Relaxed structures: TiTaAl4

In TiTaAl4, one Ti atom in 6 was replaced by Sc or Ag. All runs used one cell of 36 atoms, in which the atoms and the lattice relaxed.

TiTaAl4 (Cmcm), relaxed in HSE06:
{"group": "Cmcm", "cell": {"a": 3.9, "b": 12.178, "c": 7.976}, "sites": [["Al", "4a", 0, 0, 0], ["Al", "4c", 0, 0.4982, 0.25], ["Al", "8f", 0, 0.3263, 0.0017], ["Ta", "4c", 0, 0.1549, 0.25], ["Ti", "4c", 0, 0.155, 0.75]]}

Sc substituting for Ti in TiTaAl4 (Cmcm), 1 in 6, relaxed in r2SCAN:
{"group": "Amm2", "cell": {"a": 7.999, "b": 11.751, "c": 12.213}, "sites": [["Al", "2a", 0, 0, 0.8319], ["Al", "2b", 0.5, 0, 0.8344], ["Al", "4c", 0.2462, 0, 0.6619], ["Al", "4c", 0.2474, 0, 0.331], ["Al", "4c", 0.2518, 0, 0.0065], ["Al", "4d", 0, 0.1665, 0.3323], ["Al", "4e", 0.5, 0.1683, 0.3325], ["Al", "8f", 0.2479, 0.166, 0.1602], ["Al", "8f", 0.2482, 0.1687, 0.5067], ["Al", "8f", 0.2498, 0.1665, 0.8335], ["Sc", "2b", 0.5, 0, 0.4902], ["Ta", "2a", 0, 0, 0.4884], ["Ta", "2b", 0.5, 0, 0.178], ["Ta", "4d", 0, 0.1656, 0.9882], ["Ta", "4e", 0.5, 0.1676, 0.6788], ["Ti", "2a", 0, 0, 0.1772], ["Ti", "4d", 0, 0.1673, 0.6789], ["Ti", "4e", 0.5, 0.1671, 0.989]]}

Sc substituting for Ti in TiTaAl4 (Cmcm), 1 in 6, relaxed in PBEsol:
{"group": "Amm2", "cell": {"a": 7.972, "b": 11.713, "c": 12.192}, "sites": [["Al", "2a", 0, 0, 0.8318], ["Al", "2b", 0.5, 0, 0.8344], ["Al", "4c", 0.246, 0, 0.6615], ["Al", "4c", 0.2475, 0, 0.3311], ["Al", "4c", 0.2521, 0, 0.0067], ["Al", "4d", 0, 0.1665, 0.3322], ["Al", "4e", 0.5, 0.1681, 0.3327], ["Al", "8f", 0.2478, 0.166, 0.16], ["Al", "8f", 0.2484, 0.1687, 0.507], ["Al", "8f", 0.2499, 0.1665, 0.8335], ["Sc", "2b", 0.5, 0, 0.4904], ["Ta", "2a", 0, 0, 0.4885], ["Ta", "2b", 0.5, 0, 0.1779], ["Ta", "4d", 0, 0.1655, 0.9884], ["Ta", "4e", 0.5, 0.1676, 0.6786], ["Ti", "2a", 0, 0, 0.1772], ["Ti", "4d", 0, 0.1674, 0.6789], ["Ti", "4e", 0.5, 0.1671, 0.9888]]}

Sc substituting for Ti in TiTaAl4 (Cmcm), 1 in 6, relaxed in HSE06:
{"group": "Amm2", "cell": {"a": 7.996, "b": 11.743, "c": 12.227}, "sites": [["Al", "2a", 0, 0, 0.8312], ["Al", "2b", 0.5, 0, 0.8351], ["Al", "4c", 0.246, 0, 0.6612], ["Al", "4c", 0.2473, 0, 0.3309], ["Al", "4c", 0.2517, 0, 0.0072], ["Al", "4d", 0, 0.1664, 0.3318], ["Al", "4e", 0.5, 0.1685, 0.3329], ["Al", "8f", 0.2475, 0.166, 0.1597], ["Al", "8f", 0.2481, 0.1688, 0.5073], ["Al", "8f", 0.2498, 0.1665, 0.8335], ["Sc", "2b", 0.5, 0, 0.49], ["Ta", "2a", 0, 0, 0.488], ["Ta", "2b", 0.5, 0, 0.1785], ["Ta", "4d", 0, 0.1655, 0.9876], ["Ta", "4e", 0.5, 0.1677, 0.6792], ["Ti", "2a", 0, 0, 0.1776], ["Ti", "4d", 0, 0.1672, 0.6794], ["Ti", "4e", 0.5, 0.1671, 0.9887]]}

Ag substituting for Ti in TiTaAl4 (Cmcm), 1 in 6, relaxed in r2SCAN:
{"group": "Amm2", "cell": {"a": 8.007, "b": 11.752, "c": 12.139}, "sites": [["Ag", "2b", 0.5, 0, 0.5009], ["Al", "2a", 0, 0, 0.8304], ["Al", "2b", 0.5, 0, 0.832], ["Al", "4c", 0.2469, 0, 0.6614], ["Al", "4c", 0.2493, 0, 0.3337], ["Al", "4c", 0.2505, 0, 0.0052], ["Al", "4d", 0, 0.1661, 0.3315], ["Al", "4e", 0.5, 0.1655, 0.337], ["Al", "8f", 0.2491, 0.1655, 0.1604], ["Al", "8f", 0.2492, 0.1681, 0.5052], ["Al", "8f", 0.2511, 0.1684, 0.8333], ["Ta", "2a", 0, 0, 0.4876], ["Ta", "2b", 0.5, 0, 0.1786], ["Ta", "4d", 0, 0.165, 0.9876], ["Ta", "4e", 0.5, 0.1694, 0.6779], ["Ti", "2a", 0, 0, 0.1755], ["Ti", "4d", 0, 0.1678, 0.6758], ["Ti", "4e", 0.5, 0.1649, 0.9895]]}

Ag substituting for Ti in TiTaAl4 (Cmcm), 1 in 6, relaxed in PBEsol:
{"group": "Amm2", "cell": {"a": 7.981, "b": 11.717, "c": 12.122}, "sites": [["Ag", "2b", 0.5, 0, 0.5022], ["Al", "2a", 0, 0, 0.8302], ["Al", "2b", 0.5, 0, 0.8319], ["Al", "4c", 0.2464, 0, 0.6613], ["Al", "4c", 0.2495, 0, 0.3337], ["Al", "4c", 0.2506, 0, 0.0053], ["Al", "4d", 0, 0.1661, 0.3314], ["Al", "4e", 0.5, 0.1651, 0.3373], ["Al", "8f", 0.2489, 0.1655, 0.16], ["Al", "8f", 0.2495, 0.168, 0.5055], ["Al", "8f", 0.251, 0.1684, 0.8333], ["Ta", "2a", 0, 0, 0.4875], ["Ta", "2b", 0.5, 0, 0.1783], ["Ta", "4d", 0, 0.165, 0.9877], ["Ta", "4e", 0.5, 0.1697, 0.678], ["Ti", "2a", 0, 0, 0.1753], ["Ti", "4d", 0, 0.1681, 0.6757], ["Ti", "4e", 0.5, 0.1646, 0.9893]]}

Ag substituting for Ti in TiTaAl4 (Cmcm), 1 in 6, relaxed in HSE06:
{"group": "Amm2", "cell": {"a": 8.009, "b": 11.752, "c": 12.154}, "sites": [["Ag", "2b", 0.5, 0, 0.5018], ["Al", "2a", 0, 0, 0.8296], ["Al", "2b", 0.5, 0, 0.8327], ["Al", "4c", 0.2463, 0, 0.6609], ["Al", "4c", 0.2486, 0, 0.3333], ["Al", "4c", 0.2507, 0, 0.0061], ["Al", "4d", 0, 0.1662, 0.3307], ["Al", "4e", 0.5, 0.1662, 0.3371], ["Al", "8f", 0.2481, 0.1685, 0.5058], ["Al", "8f", 0.2487, 0.1654, 0.1597], ["Al", "8f", 0.2511, 0.1683, 0.8334], ["Ta", "2a", 0, 0, 0.4869], ["Ta", "2b", 0.5, 0, 0.18], ["Ta", "4d", 0, 0.1645, 0.9868], ["Ta", "4e", 0.5, 0.1698, 0.6784], ["Ti", "2a", 0, 0, 0.1755], ["Ti", "4d", 0, 0.1675, 0.6764], ["Ti", "4e", 0.5, 0.166, 0.9894]]}
